Relaxed structures: SrCaMgP2

Films of SrCaMgP2 were cut with (010) or (110) faces. Each has the bulk's composition, and bare surfaces. Indices refer to the conventional cell of the ordered crystal (Cmc21). The in-plane lattice was held at the bulk's, and all atoms relaxed.

SrCaMgP2 (Cmc21), relaxed in HSE06:
{"group": "Cmc2_1", "cell": {"a": 4.264, "b": 16.565, "c": 7.053}, "sites": [["Ca", "4a", 0, 0.0313, 0.8208], ["Mg", "4a", 0, 0.4053, 0.6609], ["P", "4a", 0, 0.1682, 0.0675], ["P", "4a", 0, 0.443, 0.0267], ["Sr", "4a", 0, 0.2009, 0.5006]]}

SrCaMgP2 (Cmc21), relaxed in r2SCAN+D3(BJ):
{"group": "Cmc2_1", "cell": {"a": 4.252, "b": 16.537, "c": 6.929}, "sites": [["Ca", "4a", 0, 0.0299, 0.6808], ["Mg", "4a", 0, 0.4047, 0.8416], ["P", "4a", 0, 0.1684, 0.4367], ["P", "4a", 0, 0.443, 0.4728], ["Sr", "4a", 0, 0.2001, 0.9916]]}

The (010) surface of SrCaMgP2 (Cmc21), 8.2 Å film, relaxed in HSE06:
10
Lattice="7.0525 0 0 0 4.2636 0 0 0 19.5919" pbc="T T F"
Sr 0.069 2.132 6.726
P 3.002 2.132 7.072
Mg 2.447 0 8.143
P 6.826 0 8.769
Ca 4.747 2.132 9.32
Ca 1.221 2.132 10.272
P 3.3 0 10.823
Mg 5.973 0 11.449
P 6.529 2.132 12.52
Sr 3.595 2.132 12.866

The (010) surface of SrCaMgP2 (Cmc21), 8.2 Å film, relaxed in PBEsol:
10
Lattice="6.926 0 0 0 4.2402 0 0 0 19.5919" pbc="T T F"
Sr 0.034 2.12 6.74
P 2.98 2.12 7.06
Mg 2.413 0 8.143
P 6.697 0 8.781
Ca 4.662 2.12 9.332
Ca 1.199 2.12 10.26
P 3.234 0 10.811
Mg 5.876 0 11.449
P 6.443 2.12 12.532
Sr 3.496 2.12 12.852

The (010) surface of SrCaMgP2 (Cmc21), 8.2 Å film, relaxed in r2SCAN:
10
Lattice="7.0314 0 0 0 4.2698 0 0 0 19.5919" pbc="T T F"
Sr 0.043 2.135 6.718
P 3.003 2.135 7.073
Mg 2.444 0 8.135
P 6.812 0 8.776
Ca 4.738 2.135 9.327
Ca 1.223 2.135 10.265
P 3.296 0 10.816
Mg 5.96 0 11.457
P 6.519 2.135 12.519
Sr 3.559 2.135 12.874

The (010) surface of SrCaMgP2 (Cmc21), 8.2 Å film, relaxed in r2SCAN+D3(BJ):
10
Lattice="6.9307 0 0 0 4.2522 0 0 0 19.5919" pbc="T T F"
Sr 6.926 2.126 6.711
P 2.991 2.126 7.055
Mg 2.421 0 8.117
P 6.713 0 8.777
Ca 4.677 2.126 9.344
Ca 1.211 2.126 10.248
P 3.248 0 10.815
Mg 5.886 0 11.475
P 6.457 2.126 12.537
Sr 3.46 2.126 12.881

The (110) surface of SrCaMgP2 (Cmc21), 8.2 Å film, relaxed in HSE06:
20
Lattice="7.0525 0 0 0 8.5524 0 0 0 20.9645" pbc="T T F"
Ca 1.055 8.112 6.73
P 6.598 5.929 7.03
Sr 3.709 5.481 7.354
P 6.927 1.491 8.3
Mg 2.32 1.972 8.291
P 3.291 8.188 8.591
Mg 5.846 7.678 8.705
Sr 0.063 4.355 9.49
P 3.084 3.825 9.724
Ca 4.815 1.696 10.267
Ca 1.289 0.432 10.697
P 6.61 6.855 11.24
Sr 3.589 6.325 11.475
Mg 2.32 3.002 12.26
P 6.818 2.492 12.373
Mg 5.847 0.156 12.674
P 3.401 0.637 12.664
Sr 0.183 5.199 13.61
P 3.072 4.752 13.935
Ca 4.581 2.568 14.234

The (110) surface of SrCaMgP2 (Cmc21), 8.2 Å film, relaxed in PBEsol:
20
Lattice="6.926 0 0 0 8.5034 0 0 0 20.9645" pbc="T T F"
Ca 1.036 8.078 6.729
P 6.514 5.869 7.053
Sr 3.606 5.453 7.367
P 6.778 1.481 8.295
Mg 2.305 1.978 8.26
P 3.217 8.123 8.623
Mg 5.763 7.599 8.739
Sr 0.029 4.303 9.515
P 3.06 3.811 9.732
Ca 4.726 1.647 10.285
Ca 1.263 0.468 10.679
P 6.522 6.808 11.233
Sr 3.492 6.316 11.45
Mg 2.3 3.02 12.226
P 6.68 2.496 12.342
Mg 5.768 0.138 12.705
P 3.315 0.635 12.669
Sr 0.143 5.166 13.597
P 3.051 4.75 13.911
Ca 4.499 2.541 14.235

The (110) surface of SrCaMgP2 (Cmc21), 8.2 Å film, relaxed in r2SCAN:
20
Lattice="7.0314 0 0 0 8.5703 0 0 0 20.9645" pbc="T T F"
Ca 1.056 8.138 6.712
P 6.591 5.944 7.033
Sr 3.677 5.491 7.345
P 6.907 1.488 8.296
Mg 2.321 1.975 8.28
P 3.283 8.205 8.594
Mg 5.834 7.691 8.702
Sr 0.043 4.353 9.497
P 3.081 3.824 9.728
Ca 4.804 1.687 10.271
Ca 1.288 0.445 10.694
P 6.597 6.878 11.237
Sr 3.559 6.349 11.468
Mg 2.319 3.011 12.262
P 6.799 2.498 12.371
Mg 5.837 0.157 12.684
P 3.391 0.644 12.668
Sr 0.161 5.212 13.619
P 3.075 4.759 13.931
Ca 4.572 2.565 14.253

The (110) surface of SrCaMgP2 (Cmc21), 8.2 Å film, relaxed in r2SCAN+D3(BJ):
20
Lattice="6.9307 0 0 0 8.5369 0 0 0 20.9645" pbc="T T F"
Ca 1.042 8.126 6.681
P 6.527 5.903 7.029
Sr 3.585 5.466 7.344
P 6.793 1.489 8.276
Mg 2.305 1.976 8.268
P 3.233 8.167 8.601
Mg 5.77 7.643 8.704
Sr 0.008 4.321 9.51
P 3.056 3.807 9.738
Ca 4.739 1.649 10.283
Ca 1.274 0.475 10.681
P 6.521 6.854 11.226
Sr 3.474 6.34 11.455
Mg 2.305 3.018 12.26
P 6.698 2.493 12.363
Mg 5.77 0.148 12.697
P 3.327 0.635 12.689
Sr 0.12 5.195 13.621
P 3.062 4.758 13.936
Ca 4.507 2.535 14.283
